AsMn2SbO6 (R3m)

AsMn2SbO6 was modelled from BiMn2SbO6 (R3; itself made from BiFeO3 by substitution) by replacing Bi by As.

Method
The geometry is from PBE (VASP, 520 eV cutoff) under symmetry constraints. Values from the machine-learned potential MACE-MPA-0 follow a separate relaxation.

Computing times, on virtual CPUs of a shared server
Method | k-points | One run
PBE (VASP) | 7×7×7 | 4.6 min on 2 CPUs
MACE-MPA-0 | n/a | under 1 s on 1 CPU
One run is the wall time to compute the 10-atom cell from scratch, at fixed geometry with those k-points, plus any analysis of its bands, orbitals and charges, which differs between methods.

The density of states is a broadened average over interpolated bands, and can be 20% or more from the value at the Fermi level itself. PBE often misses the gap of magnetic compounds like this one. The formation energy's elemental references include antiferromagnetic fcc Mn. Bulk AsMn2SbO6 was computed with parallel spins. At its relaxed geometry under PBE, one antiparallel start ends about 250 meV per magnetic atom higher, and no other order was tried.

Properties
Property | Method and value
Formation energy (eV/atom) | PBE gives −1.397
Spin moment per atom (μB) | PBE gives 0.80
Volume per atom (Å³) | PBE gives 13.20, MACE-MPA-0 gives 13.48
Density of states at E_F (states/eV per atom) | PBE gives 0.15

It has no band gap in PBE, and the states at the Fermi level are mainly Mn d and O p.

Stability
At 0 K, MACE-MPA-0 finds it unstable, with imaginary vibration at the zone centre (down to 210i cm⁻¹).

Structure
data_AsMn2SbO6
_symmetry_space_group_name_H-M 'R3m'
_symmetry_Int_Tables_number 160
_cell_length_a 5.592
_cell_length_b 5.592
_cell_length_c 14.621
_cell_angle_alpha 90
_cell_angle_beta 90
_cell_angle_gamma 120
loop_
_atom_site_label
_atom_site_fract_x
_atom_site_fract_y
_atom_site_fract_z
O1 0.3589 0.1794 0.2214
O2 0.0221 0.5111 0.0539
Mn1 0 0 0.7797
Mn2 0 0 0.291
Sb1 0 0 0.4844
As1 0 0 0.965